Relaxed structures from a DFT study of interstitial W in In2O3 (Ia-3)

They can include metastable forms and reference structures, such as a clean host or a free molecule. Learned potentials proposed many of the starting structures, and made any amorphous part.

A periodic cell (In32O48W, charge +4), relaxed in r2SCAN:
81
Lattice="0 0 -10.1568 0 10.1568 0 10.1568 0 0" pbc="T T T"
In 5.07 10.137 -10.153
In 5.128 5.13 -10.144
In 7.577 7.2 -10.144
O 3.272 1.244 -9.2
O 6.493 3.75 -9.164
W 1.033 1.036 -9.133
O 1.421 6.411 -9.149
O 8.662 8.721 -9.104
O 0.965 3.246 -8.92
O 9.339 1.392 -8.76
O 6.059 6.502 -8.792
O 4.119 8.719 -8.786
O 1.403 9.343 -8.771
O 6.416 1.013 -8.742
O 3.758 4.112 -8.707
O 8.837 5.965 -8.734
In 5.105 2.582 -7.899
In 10.084 7.519 -7.899
In 2.266 5.107 -7.576
In 7.26 5.096 -7.588
In 7.929 10.156 -7.578
In 3.079 10.051 -7.436
In 5.133 7.6 -7.241
In 10.049 2.728 -7.084
O 1.244 0.967 -6.912
O 3.777 6.061 -6.486
O 6.416 9.215 -6.488
O 4.109 1.454 -6.403
O 6.059 3.674 -6.388
O 8.785 4.221 -6.416
O 0.999 6.495 -6.412
O 9.188 8.744 -6.418
O 1.453 3.759 -6.053
O 8.722 1.376 -6.042
O 6.533 6.439 -6.028
O 3.745 8.787 -5.942
In 10.136 0.009 -5.092
In 2.585 2.265 -5.056
In 2.575 7.262 -5.065
In 7.622 7.971 -5.053
In 5.128 0.019 -5.036
In 7.599 2.921 -5.03
In 0.019 5.127 -5.034
In 5.119 5.118 -5.043
O 1.427 8.836 -4.196
O 6.502 1.37 -4.105
O 3.674 3.776 -4.101
O 8.731 6.434 -4.098
O 3.75 0.999 -3.667
O 1.013 1.421 -3.749
O 9.215 3.675 -3.748
O 1.37 6.058 -3.66
O 4.134 6.533 -3.723
O 6.064 8.732 -3.728
O 6.439 4.133 -3.63
O 8.848 9.22 -3.601
In 0.018 7.576 -2.962
In 5.097 2.573 -2.901
In 7.201 0.019 -2.586
In 2.922 5.133 -2.563
In 2.264 10.082 -2.644
In 7.971 5.109 -2.541
In -0.001 2.585 -2.236
In 5.11 7.623 -2.191
O 8.725 1.058 -1.502
O 4.222 3.746 -1.377
O 1.378 4.116 -1.438
O 6.434 6.065 -1.432
O 1.058 8.66 -1.439
O 3.745 9.186 -1.418
O 5.968 1.428 -1.327
O 9.221 6.561 -1.314
O 8.745 3.744 -0.975
O 3.675 6.414 -0.947
O 6.564 8.849 -0.941
O 1.399 1.399 -0.821
In 9.655 9.655 -0.505
In 7.521 2.263 -0.078
In 2.733 3.077 -0.111
In 0.01 5.07 -0.027
In 2.585 7.927 -0.006

A periodic cell (In32O48W, charge +4, atomic moments summing to 1.6 μB), relaxed in r2SCAN:
81
Lattice="0 0 -10.1568 0 10.1568 0 10.1568 0 0" pbc="T T T"
In 5.125 5.119 -10.143
In 7.573 7.173 -10.144
In 5.072 10.114 -10.146
O 3.186 1.238 -9.192
O 6.496 3.747 -9.16
O 1.42 6.39 -9.153
W 1.06 1.061 -9.103
O 8.666 8.718 -9.111
O 9.341 1.318 -8.856
O 0.97 3.18 -8.925
O 6.043 6.505 -8.792
O 4.072 8.72 -8.781
O 1.306 9.34 -8.841
O 6.392 1.01 -8.744
O 3.749 4.083 -8.721
O 8.837 5.945 -8.75
In 5.113 2.59 -7.876
In 10.078 7.511 -7.903
In 2.287 5.113 -7.571
In 7.247 5.103 -7.59
In 7.912 10.133 -7.594
In 3.061 10.014 -7.415
In 5.131 7.599 -7.236
In 10.015 2.748 -7.1
O 1.239 0.971 -6.98
O 3.788 6.054 -6.483
O 6.407 9.214 -6.487
O 4.082 1.44 -6.414
O 6.055 3.679 -6.376
O 8.772 4.228 -6.421
O 1.004 6.496 -6.416
O 9.191 8.754 -6.42
O 8.722 1.381 -6.089
O 1.441 3.748 -6.081
O 6.536 6.442 -6.031
O 3.742 8.771 -5.935
In 10.114 0.015 -5.09
In 2.574 7.246 -5.058
In 7.618 7.974 -5.052
In 5.119 0.02 -5.039
In 2.591 2.286 -5.05
In 7.601 2.926 -5.032
In 0.02 5.124 -5.044
In 5.131 5.13 -5.031
O 1.414 8.836 -4.217
O 6.506 1.37 -4.12
O 3.679 3.786 -4.108
O 8.733 6.433 -4.112
O 1.01 1.419 -3.771
O 9.215 3.675 -3.755
O 3.747 1.003 -3.667
O 1.371 6.042 -3.657
O 4.133 6.535 -3.719
O 6.051 8.733 -3.73
O 6.444 4.131 -3.627
O 8.836 9.226 -3.59
In 0.02 7.573 -2.99
In 5.104 2.572 -2.917
In 2.26 10.076 -2.652
In 7.173 0.019 -2.589
In 2.927 5.13 -2.563
In 7.974 5.111 -2.545
In 10.134 2.569 -2.251
In 5.111 7.618 -2.189
O 8.72 1.051 -1.496
O 4.228 3.742 -1.392
O 1.383 4.071 -1.441
O 6.434 6.051 -1.431
O 1.051 8.666 -1.444
O 3.743 9.19 -1.409
O 5.946 1.413 -1.327
O 9.227 6.572 -1.327
O 8.755 3.743 -0.972
O 3.676 6.407 -0.949
O 6.572 8.836 -0.936
O 1.323 1.304 -0.821
In 9.573 9.571 -0.589
In 7.511 2.26 -0.086
In 2.75 3.061 -0.147
In 0.017 5.072 -0.05
In 2.568 7.911 -0.029

A periodic cell (In32O48W, charge +2), relaxed in r2SCAN:
81
Lattice="0 0 -10.1568 0 10.1568 0 10.1568 0 0" pbc="T T T"
In 5.133 5.125 -10.144
In 7.59 7.195 -10.148
In 5.06 10.139 -10.136
W 0.996 1.012 -9.159
O 3.335 1.24 -9.198
O 6.5 3.749 -9.167
O 1.423 6.414 -9.147
O 8.641 8.722 -9.076
O 0.956 3.29 -8.934
O 9.334 1.416 -8.768
O 6.057 6.507 -8.793
O 4.098 8.706 -8.776
O 6.421 1.016 -8.741
O 3.766 4.114 -8.71
O 8.839 5.954 -8.743
O 1.392 9.343 -8.749
In 5.103 2.575 -7.9
In 10.081 7.528 -7.904
In 2.268 5.112 -7.579
In 7.254 5.099 -7.593
In 7.917 10.151 -7.575
In 3.066 10.051 -7.424
In 5.132 7.601 -7.237
In 10.046 2.749 -7.097
O 1.234 0.97 -6.88
O 3.779 6.058 -6.482
O 6.408 9.214 -6.479
O 4.106 1.448 -6.393
O 6.054 3.675 -6.387
O 8.777 4.229 -6.415
O 0.999 6.505 -6.41
O 9.193 8.755 -6.41
O 8.714 1.39 -6.061
O 1.449 3.769 -6.056
O 6.536 6.44 -6.028
O 3.744 8.781 -5.939
In 10.138 0.027 -5.103
In 2.582 2.267 -5.056
In 2.573 7.257 -5.059
In 7.625 7.979 -5.053
In 5.123 0.019 -5.03
In 7.599 2.926 -5.031
In 0.018 5.136 -5.038
In 5.123 5.121 -5.04
O 1.418 8.838 -4.209
O 6.507 1.37 -4.107
O 3.678 3.777 -4.106
O 8.732 6.44 -4.102
O 9.216 3.684 -3.755
O 3.751 0.997 -3.66
O 1.018 1.421 -3.745
O 1.37 6.057 -3.653
O 4.136 6.534 -3.72
O 6.059 8.732 -3.724
O 6.441 4.134 -3.627
O 8.84 9.231 -3.613
In 0.014 7.59 -2.963
In 5.101 2.57 -2.906
In 7.198 0.014 -2.574
In 2.926 5.13 -2.561
In 2.263 10.073 -2.64
In 7.979 5.11 -2.538
In 10.149 2.586 -2.247
In 5.111 7.625 -2.184
O 8.728 1.084 -1.52
O 4.227 3.744 -1.382
O 1.392 4.09 -1.449
O 6.439 6.059 -1.431
O 1.084 8.646 -1.439
O 3.754 9.191 -1.41
O 5.958 1.417 -1.327
O 9.234 6.548 -1.321
O 8.753 3.752 -0.971
O 3.683 6.408 -0.949
O 6.552 8.84 -0.931
O 1.421 1.382 -0.809
In 9.613 9.613 -0.544
In 7.526 2.26 -0.085
In 2.751 3.063 -0.106
In 0.027 5.055 -0.023
In 2.585 7.917 -0.015

A periodic cell (In32O48W, charge +2, atomic moments summing to 1.9 μB), relaxed in r2SCAN:
81
Lattice="0 0 -10.1568 0 10.1568 0 10.1568 0 0" pbc="T T T"
In 5.117 5.114 -10.153
In 7.587 7.198 -10.155
In 5.067 10.127 -10.146
O 3.308 1.246 -9.16
O 6.486 3.739 -9.171
O 1.427 6.384 -9.161
O 8.655 8.74 -9.118
W 1.097 1.141 -9.024
O 0.955 3.355 -8.903
O 9.312 1.387 -8.848
O 6.053 6.495 -8.806
O 4.134 8.686 -8.791
O 1.361 9.252 -8.791
O 6.403 1.009 -8.744
O 3.742 4.086 -8.745
O 8.837 5.973 -8.74
In 5.069 2.557 -7.911
In 10.12 7.559 -7.926
In 2.247 5.082 -7.597
In 7.239 5.094 -7.61
In 7.922 10.148 -7.599
In 3.046 9.947 -7.445
In 5.137 7.577 -7.24
In 9.972 2.786 -7.13
O 1.272 1.002 -6.954
O 3.765 6.032 -6.501
O 6.414 9.206 -6.491
O 4.074 1.395 -6.416
O 6.031 3.651 -6.398
O 8.735 4.25 -6.394
O 0.989 6.49 -6.417
O 9.194 8.758 -6.424
O 8.723 1.39 -6.081
O 1.411 3.745 -6.063
O 6.527 6.426 -6.031
O 3.754 8.742 -5.932
In 10.122 0.018 -5.096
In 2.576 2.258 -5.076
In 5.109 5.106 -5.053
In 2.557 7.239 -5.066
In 7.621 7.971 -5.067
In 5.116 0.006 -5.038
In 7.584 2.916 -5.032
In 0.009 5.128 -5.035
O 1.418 8.841 -4.208
O 6.507 1.353 -4.11
O 3.663 3.768 -4.12
O 8.721 6.435 -4.104
O 1.004 1.424 -3.777
O 3.742 0.992 -3.668
O 9.203 3.669 -3.749
O 1.359 6.054 -3.655
O 4.129 6.522 -3.731
O 6.057 8.722 -3.73
O 6.428 4.125 -3.634
O 8.829 9.221 -3.621
In 0.002 7.588 -2.97
In 5.094 2.556 -2.914
In 7.2 -0.001 -2.57
In 2.918 5.128 -2.568
In 2.242 10.101 -2.615
In 7.966 5.1 -2.542
In 10.147 2.567 -2.238
In 5.097 7.62 -2.191
O 8.738 1.037 -1.496
O 1.374 4.097 -1.462
O 4.218 3.737 -1.401
O 6.429 6.052 -1.435
O 1.059 8.637 -1.444
O 3.743 9.193 -1.411
O 5.967 1.415 -1.329
O 9.215 6.544 -1.335
O 8.746 3.742 -0.974
O 3.671 6.41 -0.957
O 1.349 1.319 -0.855
O 6.542 8.825 -0.944
In 9.715 9.668 -0.477
In 2.721 3.035 -0.163
In 7.537 2.248 -0.069
In 0.014 5.071 -0.035
In 2.573 7.922 -0.006

A periodic cell (In32O48W, charge +6), relaxed in r2SCAN:
81
Lattice="0 0 -10.1568 0 10.1568 0 10.1568 0 0" pbc="T T T"
In 7.571 7.166 -10.154
In 5.131 5.134 -10.146
O 3.149 1.304 -9.167
O 6.494 3.748 -9.167
O 1.417 6.399 -9.162
O 8.68 8.698 -9.135
W 1.134 1.123 -9.043
O 9.421 1.201 -8.935
O 1.011 3.124 -8.859
O 1.253 9.408 -8.95
O 6.411 1.007 -8.76
O 8.839 5.936 -8.758
O 6.049 6.514 -8.798
O 4.063 8.746 -8.793
O 3.752 4.099 -8.716
In 5.133 2.601 -7.878
In 10.064 7.486 -7.897
In 2.299 5.129 -7.565
In 7.25 5.104 -7.595
In 7.927 10.117 -7.613
In 3.125 10.024 -7.412
In 5.138 7.594 -7.24
O 1.321 1.008 -7.039
In 10.036 2.756 -7.05
O 3.797 6.064 -6.484
O 6.417 9.211 -6.503
O 4.107 1.451 -6.42
O 6.071 3.682 -6.379
O 8.781 4.234 -6.421
O 1.01 6.489 -6.418
O 9.204 8.76 -6.428
O 8.759 1.374 -6.116
O 1.462 3.748 -6.068
O 6.543 6.439 -6.039
O 3.754 8.772 -5.932
In 2.58 7.244 -5.061
In 7.616 7.963 -5.055
In 5.141 0.022 -5.042
In 10.088 -0.001 -5.049
In 2.611 2.289 -5.041
In 7.602 2.927 -5.038
In 0.03 5.125 -5.033
In 5.139 5.131 -5.036
O 1.417 8.832 -4.228
O 6.523 1.369 -4.127
O 3.689 3.79 -4.104
O 8.739 6.428 -4.121
O 1.012 1.41 -3.768
O 9.219 3.664 -3.758
O 3.756 1.002 -3.679
O 1.377 6.041 -3.651
O 4.136 6.535 -3.726
O 6.054 8.731 -3.74
O 6.448 4.128 -3.633
O 8.831 9.21 -3.585
In 0.021 7.566 -3.001
In 5.112 2.574 -2.925
In 2.277 10.059 -2.677
In 7.172 0.013 -2.602
In 2.935 5.131 -2.572
In 7.971 5.113 -2.559
In 10.127 2.556 -2.247
In 5.12 7.61 -2.203
O 8.709 1.033 -1.497
O 1.037 8.672 -1.465
O 4.242 3.747 -1.396
O 1.382 4.054 -1.417
O 6.434 6.047 -1.437
O 3.746 9.195 -1.408
O 5.944 1.41 -1.338
O 9.218 6.582 -1.344
O 8.767 3.739 -0.972
O 3.671 6.41 -0.956
O 6.589 8.826 -0.955
O 1.229 1.238 -0.76
In 9.584 9.58 -0.587
In 7.493 2.271 -0.113
In 2.764 3.112 -0.142
In 0.008 5.118 -0.087
In 2.563 7.92 -0.048
In 5.12 10.085 -0.01

A periodic cell (In32O48W, charge +3, atomic moments summing to 0.8 μB), relaxed in r2SCAN:
81
Lattice="0 0 -10.1568 0 10.1568 0 10.1568 0 0" pbc="T T T"
In 5.13 5.125 -10.14
In 7.58 7.2 -10.145
In 5.064 10.141 -10.148
O 3.264 1.232 -9.204
O 6.501 3.751 -9.162
W 1.023 1.026 -9.142
O 1.427 6.404 -9.148
O 8.65 8.722 -9.095
O 0.96 3.242 -8.93
O 9.335 1.39 -8.767
O 6.06 6.504 -8.792
O 4.115 8.718 -8.783
O 1.394 9.338 -8.771
O 6.408 1.014 -8.736
O 3.763 4.109 -8.704
O 8.84 5.966 -8.734
In 5.107 2.582 -7.895
In 10.09 7.528 -7.905
In 7.926 0 -7.579
In 2.27 5.11 -7.576
In 7.263 5.099 -7.589
In 3.071 10.056 -7.437
In 5.133 7.603 -7.242
In 10.055 2.729 -7.092
O 1.236 0.965 -6.919
O 3.781 6.065 -6.484
O 6.412 9.216 -6.485
O 4.106 1.456 -6.399
O 6.062 3.676 -6.384
O 8.788 4.221 -6.421
O 1.001 6.502 -6.411
O 9.188 8.747 -6.416
O 1.457 3.764 -6.056
O 8.722 1.38 -6.045
O 6.536 6.441 -6.028
O 3.74 8.79 -5.942
In 10.14 0.014 -5.097
In 2.585 2.269 -5.055
In 2.573 7.264 -5.063
In 7.626 7.976 -5.053
In 5.125 0.022 -5.034
In 7.602 2.921 -5.031
In 0.022 5.129 -5.037
In 5.12 5.12 -5.043
O 1.427 8.839 -4.197
O 6.504 1.371 -4.104
O 3.677 3.78 -4.098
O 8.733 6.434 -4.101
O 1.015 1.426 -3.755
O 9.216 3.679 -3.752
O 3.752 1 -3.661
O 1.371 6.059 -3.657
O 4.134 6.535 -3.721
O 6.061 8.733 -3.729
O 6.441 4.134 -3.627
O 8.847 9.223 -3.605
In 0.017 7.579 -2.962
In 5.099 2.572 -2.898
In 7.201 0.018 -2.583
In 2.921 5.131 -2.559
In 2.26 10.087 -2.638
In 7.976 5.11 -2.538
In 0 2.585 -2.238
In 5.111 7.625 -2.187
O 8.726 1.068 -1.513
O 4.223 3.741 -1.373
O 1.381 4.112 -1.439
O 6.434 6.061 -1.43
O 1.067 8.651 -1.44
O 3.746 9.186 -1.417
O 5.969 1.427 -1.324
O 9.224 6.556 -1.316
O 8.746 3.746 -0.975
O 3.678 6.411 -0.947
O 6.558 8.847 -0.94
O 1.396 1.392 -0.821
In 9.636 9.636 -0.524
In 7.528 2.258 -0.072
In 2.733 3.07 -0.103
In 0.014 5.064 -0.022
In 2.584 7.925 -0.006

A periodic cell (In32O48W, charge +3, atomic moments summing to 2.6 μB), relaxed in r2SCAN:
81
Lattice="0 0 -10.1568 0 10.1568 0 10.1568 0 0" pbc="T T T"
In 5.132 5.135 -10.146
In 5.083 10.133 -10.144
O 3.387 1.288 -9.193
O 6.497 3.75 -9.166
O 1.428 6.395 -9.155
O 8.664 8.73 -9.117
W 1.174 1.182 -9.011
O 1.011 3.243 -8.868
O 9.271 1.369 -8.805
O 6.062 6.516 -8.798
O 4.106 8.71 -8.783
O 1.329 9.327 -8.841
O 6.397 1.007 -8.731
O 3.749 4.111 -8.746
O 8.848 5.964 -8.74
In 5.087 2.573 -7.911
In 10.11 7.551 -7.915
In 7.934 0.002 -7.59
In 2.263 5.091 -7.58
In 7.244 5.104 -7.599
In 3.064 10.004 -7.442
In 5.136 7.596 -7.236
In 9.948 2.726 -7.105
O 1.267 1.006 -6.869
O 3.773 6.049 -6.493
O 6.42 9.212 -6.488
O 4.093 1.423 -6.41
O 6.038 3.666 -6.392
O 8.748 4.235 -6.402
O 0.999 6.496 -6.415
O 9.204 8.762 -6.419
O 1.4 3.744 -6.078
O 8.702 1.377 -6.027
O 6.53 6.436 -6.028
O 3.742 8.767 -5.941
In 10.128 0.019 -5.082
In 2.571 2.261 -5.079
In 2.562 7.252 -5.061
In 7.624 7.976 -5.06
In 5.122 0.015 -5.037
In 7.582 2.929 -5.019
In 0.014 5.127 -5.036
In 5.115 5.118 -5.046
O 1.421 8.84 -4.189
O 6.505 1.362 -4.102
O 3.661 3.773 -4.121
O 8.729 6.436 -4.103
O 1.014 1.423 -3.756
O 3.746 1 -3.664
O 9.212 3.672 -3.738
O 4.131 6.536 -3.728
O 6.057 8.734 -3.727
O 6.433 4.137 -3.629
O 1.36 6.057 -3.647
O 8.829 9.222 -3.615
In 0.003 7.596 -2.962
In 5.105 2.561 -2.915
In 7.203 0.01 -2.567
In 2.926 5.138 -2.571
In 2.253 10.101 -2.619
In 7.976 5.101 -2.536
In 10.153 2.565 -2.23
In 5.105 7.627 -2.191
O 8.751 1.034 -1.489
O 4.252 3.77 -1.418
O 1.398 4.082 -1.43
O 6.44 6.062 -1.433
O 1.03 8.68 -1.423
O 3.743 9.2 -1.406
O 5.984 1.428 -1.319
O 9.226 6.547 -1.331
O 8.769 3.742 -0.959
O 3.672 6.424 -0.952
O 6.548 8.832 -0.941
O 1.372 1.303 -0.822
In 9.708 9.717 -0.424
In 2.788 3.046 -0.181
In 7.565 2.242 -0.036
In 0.024 5.082 -0.041
In 7.595 7.199 0
In 2.57 7.936 -0.012

A periodic cell (In32O48W, charge +5, atomic moments summing to 0.9 μB), relaxed in r2SCAN:
81
Lattice="0 0 -10.1568 0 10.1568 0 10.1568 0 0" pbc="T T T"
In 5.094 10.116 -10.153
In 5.127 5.135 -10.137
In 7.58 7.189 -10.142
O 3.2 1.274 -9.185
O 6.493 3.753 -9.157
O 1.422 6.402 -9.15
W 1.092 1.091 -9.072
O 8.685 8.723 -9.118
O 0.98 3.191 -8.887
O 1.317 9.361 -8.851
O 9.362 1.309 -8.845
O 6.057 6.514 -8.789
O 4.088 8.737 -8.78
O 6.405 1.012 -8.742
O 3.753 4.104 -8.713
O 8.837 5.96 -8.738
In 5.113 2.594 -7.882
In 10.084 7.511 -7.893
In 2.282 5.113 -7.567
In 7.253 5.103 -7.585
In 7.93 10.143 -7.591
In 3.089 10.033 -7.419
In 5.137 7.6 -7.234
In 10.034 2.743 -7.074
O 1.277 0.98 -6.969
O 3.787 6.062 -6.483
O 6.42 9.216 -6.49
O 4.104 1.448 -6.409
O 6.062 3.678 -6.377
O 8.781 4.229 -6.411
O 1.006 6.492 -6.409
O 9.195 8.754 -6.415
O 8.739 1.382 -6.074
O 1.449 3.753 -6.059
O 6.538 6.442 -6.026
O 3.751 8.781 -5.933
In 10.115 0.009 -5.067
In 2.595 2.281 -5.05
In 2.578 7.253 -5.059
In 5.136 0.026 -5.037
In 7.601 2.929 -5.026
In 0.027 5.126 -5.027
In 5.127 5.126 -5.035
In 7.621 7.972 -5.044
O 1.425 8.837 -4.203
O 6.515 1.373 -4.107
O 3.678 3.786 -4.1
O 8.74 6.436 -4.102
O 1.012 1.421 -3.759
O 3.753 1.005 -3.67
O 9.217 3.673 -3.744
O 4.137 6.538 -3.719
O 6.061 8.74 -3.726
O 6.443 4.136 -3.624
O 1.374 6.056 -3.648
O 8.845 9.226 -3.58
In 0.021 7.58 -2.974
In 5.103 2.577 -2.91
In 2.27 10.083 -2.651
In 7.189 0.02 -2.583
In 2.929 5.136 -2.562
In 7.973 5.119 -2.542
In 10.144 2.572 -2.233
In 5.119 7.621 -2.191
O 8.726 1.044 -1.478
O 4.23 3.751 -1.382
O 1.383 4.087 -1.423
O 6.437 6.061 -1.423
O 1.044 8.685 -1.438
O 3.748 9.194 -1.408
O 5.961 1.424 -1.326
O 9.227 6.582 -1.318
O 8.755 3.747 -0.968
O 3.673 6.419 -0.946
O 6.583 8.845 -0.935
O 1.313 1.317 -0.8
In 9.629 9.628 -0.533
In 7.512 2.269 -0.079
In 2.746 3.088 -0.129
In 0.01 5.095 -0.048
In 2.572 7.929 -0.019

A periodic cell (In32O48W, charge +4), relaxed in r2SCAN:
81
Lattice="0 0 -10.1568 0 10.1568 0 10.1568 0 0" pbc="T T T"
In 0.025 0.023 -10.152
In 5.04 0.028 -10.119
In 7.598 2.251 -10.149
In 2.571 2.93 -10.117
In 5.05 5.12 -10.127
In 10.147 5.132 -10.12
In 7.587 7.272 -10.14
In 2.547 7.977 -10.121
O 8.739 8.834 -9.261
O 3.667 1.38 -9.188
O 6.5 3.772 -9.194
O 1.428 6.442 -9.181
O 9.155 1.424 -8.781
O 0.955 3.686 -8.828
O 6.029 6.538 -8.801
O 4.106 8.744 -8.805
O 6.42 0.997 -8.749
O 3.729 4.141 -8.713
O 8.792 6.056 -8.743
O 1.318 9.228 -8.651
In 5.079 2.578 -7.996
In 10.138 7.577 -8.046
In 2.98 0.034 -7.665
In 7.895 10.082 -7.717
In 2.197 5.122 -7.625
In 7.241 5.132 -7.649
In 0.017 2.6 -7.315
In 5.051 7.63 -7.269
O 1.447 1.077 -6.576
O 5.939 3.761 -6.465
O 8.781 4.113 -6.512
O 3.729 6.071 -6.508
O 9.102 8.664 -6.507
O 6.413 9.194 -6.488
O 4.209 1.434 -6.415
O 0.942 6.577 -6.393
O 1.418 3.758 -6.051
O 6.492 6.423 -6.032
O 3.589 8.857 -6.013
O 8.731 1.398 -5.891
In 0.557 9.623 -5.628
In 2.658 2.275 -5.17
In 7.41 3.084 -5.183
In 5.042 5.143 -5.067
In 10.149 5.076 -5.107
In 2.591 7.195 -5.061
In 7.577 7.932 -5.089
In 5.095 10.148 -5.062
W 9.156 1.049 -4.093
O 6.779 1.283 -4.124
O 3.68 3.758 -4.096
O 8.755 6.439 -4.066
O 1.498 8.719 -4.019
O 9.203 3.238 -3.852
O 3.717 1.019 -3.671
O 0.807 1.384 -3.663
O 1.335 5.957 -3.661
O 4.112 6.513 -3.71
O 6.079 8.727 -3.698
O 8.785 9.413 -3.68
O 6.413 4.144 -3.632
In 5.069 2.583 -2.837
In 0.105 7.516 -2.808
In 2.915 5.095 -2.51
In 7.896 5.132 -2.492
In 2.238 10.154 -2.489
In 7.096 10.097 -2.352
In 5.04 7.613 -2.16
In 0.094 2.716 -1.988
O 8.887 0.975 -1.648
O 6.388 6.075 -1.403
O 3.751 9.215 -1.406
O 6.033 1.464 -1.319
O 4.112 3.68 -1.32
O 1.375 4.215 -1.348
O 9.169 6.515 -1.331
O 0.978 8.753 -1.324
O 1.454 1.38 -0.963
O 8.709 3.785 -0.984
O 3.633 6.445 -0.951
O 6.429 8.803 -0.873

A periodic cell (In32O48W, charge +3, atomic moments summing to 0.9 μB), relaxed in r2SCAN:
81
Lattice="0 0 -10.1568 0 10.1568 0 10.1568 0 0" pbc="T T T"
In 5.091 0.065 -10.151
In 5.039 5.062 -10.15
In 7.518 7.327 -10.153
In 7.561 2.134 -10.08
In 10.129 10.143 -10.131
W 9.898 4.855 -9.914
In 2.74 8.147 -9.935
O 3.615 1.336 -9.18
O 6.439 3.721 -9.196
O 1.249 6.301 -9.242
O 8.744 8.725 -9.159
O 0.744 3.67 -8.865
O 9.176 1.388 -8.785
O 3.616 4.096 -8.764
O 6.061 6.481 -8.801
O 6.393 0.968 -8.685
O 8.845 5.861 -8.74
O 4.238 8.833 -8.719
O 1.365 9.162 -8.702
In 5.03 2.525 -7.939
In 0.013 7.664 -7.887
In 2.892 0.031 -7.556
In 7.182 5.013 -7.581
In 7.918 10.141 -7.589
In 2.218 5.085 -7.536
In 10.063 2.511 -7.2
In 5.1 7.622 -7.228
O 1.299 0.981 -6.539
O 8.768 4.128 -6.46
O 3.746 6.069 -6.492
O 6.387 9.198 -6.487
O 4.089 1.421 -6.407
O 6.016 3.62 -6.415
O 0.963 6.494 -6.397
O 9.158 8.728 -6.397
O 1.371 3.733 -6.076
O 6.524 6.41 -6.053
O 8.669 1.347 -6.031
O 3.628 8.815 -6.023
In 5.051 0.003 -5.071
In 10.13 0.044 -5.126
In 2.51 2.155 -5.119
In 5.115 5.086 -5.115
In 10.109 5.081 -5.058
In 2.54 7.3 -5.057
In 7.537 8.002 -5.095
In 7.574 2.872 -5.049
O 3.728 3.646 -4.27
O 6.471 1.337 -4.108
O 8.687 6.473 -4.076
O 1.357 8.819 -4.119
O 0.958 1.425 -3.762
O 4.103 6.466 -3.731
O 6 8.737 -3.724
O 8.699 9.345 -3.734
O 3.706 0.952 -3.649
O 9.144 3.698 -3.632
O 6.385 4.111 -3.638
O 1.329 6.016 -3.54
In 9.918 7.849 -3.052
In 5.079 2.486 -2.913
In 3.045 4.862 -2.777
In 7.873 5.123 -2.569
In 2.189 10.144 -2.558
In 7.207 0.05 -2.529
In 10.134 2.472 -2.232
In 5.034 7.649 -2.209
O 8.781 1.012 -1.39
O 4.057 3.637 -1.39
O 6.376 6.072 -1.407
O 3.71 9.21 -1.377
O 6.032 1.473 -1.319
O 1.197 4.169 -1.266
In 1.331 6.416 -1.343
O 0.911 8.62 -1.341
O 9.222 6.354 -1.213
O 1.385 1.328 -0.982
O 6.472 8.854 -0.976
O 3.526 6.439 -0.919
O 8.722 3.798 -0.765
In 2.551 2.828 -0.035
